Sc3YAl2N6 (C2)

This crystal was built from ScInN2 (C2; itself made from ScN by substitution) by replacing In by Y, then replacing 66.7% of the Y by Al in an ordered pattern.

Method
PBE: plane-wave DFT, gave the structure
HSE06: hybrid DFT, at the PBE geometry
PET-OMat-S+D3(BJ): machine-learned potential, relaxed for itself

Computing times, on virtual CPUs of a shared Intel Xeon (Granite Rapids) server
Method | k-points | One run
PBE | 5×5×5 | 67 s on 1 CPU
HSE06 | 3×3×3 | 1.8 min on 1 CPU
PET-OMat-S+D3(BJ) | n/a | under 1 s on 1 CPU
One run is the wall time to compute the 12-atom cell from scratch, at fixed geometry with those k-points, plus any analysis of its bands, orbitals and charges, which differs between methods.

The HSE06 k-mesh misses a band edge, which was reached by a step of 0.69 eV along the PBE bands.

Structure
The crystal is monoclinic, C2 (No. 5), with a = 5.401 Å, b = 9.727 Å, c = 5.399 Å, β = 106.8°. Its sites are N 4c (0.225, 0.002, 0.769), 4c (0.261, 0.186, 0.264), 4c (0.230, 0.836, 0.245); Sc 2a (0, 0.666, 0), 2b (0, 0.164, 1/2), 2a (0, 0.327, 0); Al 2a (0, 0.970, 0), 2b (0, 0.826, 1/2); Y 2b (0, 0.500, 1/2).

Properties
Property | Method and value
Band gap (eV) | PBE gives 0.94, HSE06 gives 2.05
Formation energy (eV/atom) | PBE gives −1.472, PET-OMat-S+D3(BJ) gives −1.706
Volume per atom (Å³) | PBE gives 11.32, PET-OMat-S+D3(BJ) gives 10.97
Mean static permittivity | PBE gives 45.0
Bulk modulus (GPa) | PBE gives 163, PET-OMat-S+D3(BJ) gives 173

In PBE the gap is indirect; the valence edge is mainly N p; the conduction edge is mainly Sc d and Y d.

Stability
At 0 K, PBE finds no imaginary vibration at the zone centre. Its PBE energy of mixing from ScYN2 and ScAlN2 in the C2 structure is +64 meV/atom.